Relaxed structures: HfAl2

Films of HfAl2 with (10-10) faces were cut to different thicknesses. Each has the bulk's composition, and bare surfaces. The in-plane lattice was held at the bulk's, and all atoms relaxed.

HfAl2 (P63/mmc), relaxed in PBE:
{"group": "P6_3/mmc", "cell": {"a": 5.251, "c": 8.719}, "sites": [["Al", "2a", 0, 0, 0], ["Al", "6h", 0.1706, 0.3413, 0.75], ["Hf", "4f", "1/3", "2/3", 0.0647]]}

HfAl2 (P63/mmc), relaxed in r2SCAN+D3(BJ):
{"group": "P6_3/mmc", "cell": {"a": 5.203, "c": 8.618}, "sites": [["Al", "2a", 0, 0, 0], ["Al", "6h", 0.1707, 0.3414, 0.75], ["Hf", "4f", "1/3", "2/3", 0.0645]]}

The (10-10) surface of HfAl2 (P63/mmc), 4.5 Å film, relaxed in PBE:
12
Lattice="5.2507 0 0 0 8.7193 0 0 0 16.104" pbc="T T F"
Al 2.625 2.18 6.371
Hf 0 0.658 6.769
Hf 0 3.702 6.769
Al 1.26 6.539 7.153
Al 3.991 6.539 7.153
Al 2.625 0 8.052
Al 2.625 4.36 8.052
Al 1.26 2.18 8.951
Al 3.991 2.18 8.951
Hf 0 5.017 9.335
Hf 0 8.062 9.335
Al 2.625 6.539 9.733

The (10-10) surface of HfAl2 (P63/mmc), 4.5 Å film, relaxed in r2SCAN+D3(BJ):
12
Lattice="5.205 0 0 0 8.6162 0 0 0 16.104" pbc="T T F"
Al 2.602 2.154 6.386
Hf 0 0.639 6.747
Hf 0 3.669 6.747
Al 1.241 6.462 7.169
Al 3.964 6.462 7.169
Al 2.602 0 8.052
Al 2.602 4.308 8.052
Al 1.241 2.154 8.935
Al 3.964 2.154 8.935
Hf 0 4.947 9.357
Hf 0 7.977 9.357
Al 2.602 6.462 9.718

The (10-10) surface of HfAl2 (P63/mmc), 9.1 Å film, relaxed in PBE:
24
Lattice="5.2507 0 0 0 8.7193 0 0 0 20.6513" pbc="T T F"
Al 2.625 2.18 6.293
Hf 0 0.659 6.721
Hf 0 3.701 6.721
Al 1.238 6.539 7.188
Al 4.013 6.539 7.188
Al 2.625 0.005 8.012
Al 2.625 4.354 8.012
Al 1.285 2.18 8.849
Al 3.966 2.18 8.849
Hf 0 4.924 9.523
Hf 0 8.155 9.523
Al 2.625 6.539 9.55
Hf 2.625 0.564 11.128
Al 0 2.18 11.101
Hf 2.625 3.796 11.128
Al 1.341 6.539 11.802
Al 3.91 6.539 11.802
Al 0 4.365 12.639
Al 0 8.714 12.639
Al 1.387 2.18 13.464
Al 3.864 2.18 13.464
Hf 2.625 5.018 13.931
Hf 2.625 8.061 13.931
Al 0 6.539 14.358

The (10-10) surface of HfAl2 (P63/mmc), 9.1 Å film, relaxed in r2SCAN+D3(BJ):
24
Lattice="5.205 0 0 0 8.6162 0 0 0 20.6513" pbc="T T F"
Al 2.602 2.154 6.333
Hf 0 0.643 6.726
Hf 0 3.665 6.726
Al 1.227 6.462 7.224
Al 3.978 6.462 7.224
Al 2.602 0.005 8.039
Al 2.602 4.303 8.039
Al 1.272 2.154 8.855
Al 3.933 2.154 8.855
Hf 0 4.862 9.531
Hf 0 8.062 9.531
Al 2.602 6.462 9.564
Hf 2.602 0.554 11.12
Al 0 2.154 11.087
Hf 2.602 3.754 11.12
Al 1.33 6.462 11.796
Al 3.875 6.462 11.796
Al 0 4.313 12.612
Al 0 8.611 12.612
Al 1.376 2.154 13.427
Al 3.829 2.154 13.427
Hf 2.602 4.951 13.925
Hf 2.602 7.973 13.925
Al 0 6.462 14.319

The (10-10) surface of HfAl2 (P63/mmc), 13.6 Å film, relaxed in PBE:
36
Lattice="5.2507 0 0 0 8.7193 0 0 0 25.1985" pbc="T T F"
Al 2.625 2.18 6.284
Hf 0 0.666 6.719
Hf 0 3.693 6.719
Al 1.238 6.539 7.183
Al 4.012 6.539 7.183
Al 2.625 0.001 8.013
Al 2.625 4.359 8.013
Al 1.291 2.18 8.834
Al 3.959 2.18 8.834
Hf 0 4.917 9.531
Hf 0 8.162 9.531
Al 2.625 6.539 9.55
Hf 2.625 0.569 11.102
Al 0 2.18 11.06
Hf 2.625 3.79 11.102
Al 1.347 6.539 11.796
Al 3.904 6.539 11.796
Al 0 0 12.599
Al 0 4.36 12.599
Al 1.347 2.18 13.403
Al 3.904 2.18 13.403
Hf 2.625 4.929 14.097
Al 0 6.539 14.138
Hf 2.625 8.15 14.097
Al 2.625 2.18 15.648
Hf 0 0.557 15.667
Hf 0 3.802 15.667
Al 1.291 6.539 16.364
Al 3.959 6.539 16.364
Al 2.625 -0.001 17.185
Al 2.625 4.36 17.185
Al 1.238 2.18 18.016
Al 4.012 2.18 18.016
Hf 0 5.026 18.479
Hf 0 8.053 18.479
Al 2.625 6.539 18.914

The (10-10) surface of HfAl2 (P63/mmc), 13.6 Å film, relaxed in r2SCAN+D3(BJ):
36
Lattice="5.205 0 0 0 8.6162 0 0 0 25.1985" pbc="T T F"
Al 2.602 2.154 6.342
Hf 0 0.652 6.742
Hf 0 3.656 6.742
Al 1.227 6.462 7.238
Al 3.978 6.462 7.238
Al 2.602 0.001 8.059
Al 2.602 4.307 8.059
Al 1.278 2.154 8.861
Al 3.927 2.154 8.861
Hf 0 4.858 9.558
Al 2.602 6.462 9.582
Hf 0 8.066 9.558
Hf 2.602 0.562 11.112
Al 0 2.154 11.069
Hf 2.602 3.746 11.112
Al 1.335 6.462 11.805
Al 3.87 6.462 11.805
Al 0 0 12.599
Al 0 4.308 12.599
Al 1.335 2.154 13.394
Al 3.87 2.154 13.394
Hf 2.602 4.87 14.086
Al 0 6.462 14.13
Hf 2.602 8.054 14.086
Hf 0 0.55 15.641
Al 2.602 2.154 15.617
Hf 0 3.758 15.641
Al 1.278 6.462 16.338
Al 3.927 6.462 16.338
Al 2.602 4.31 17.14
Al 2.602 8.615 17.14
Al 1.227 2.154 17.961
Al 3.978 2.154 17.961
Hf 0 4.96 18.456
Hf 0 7.964 18.456
Al 2.602 6.462 18.856
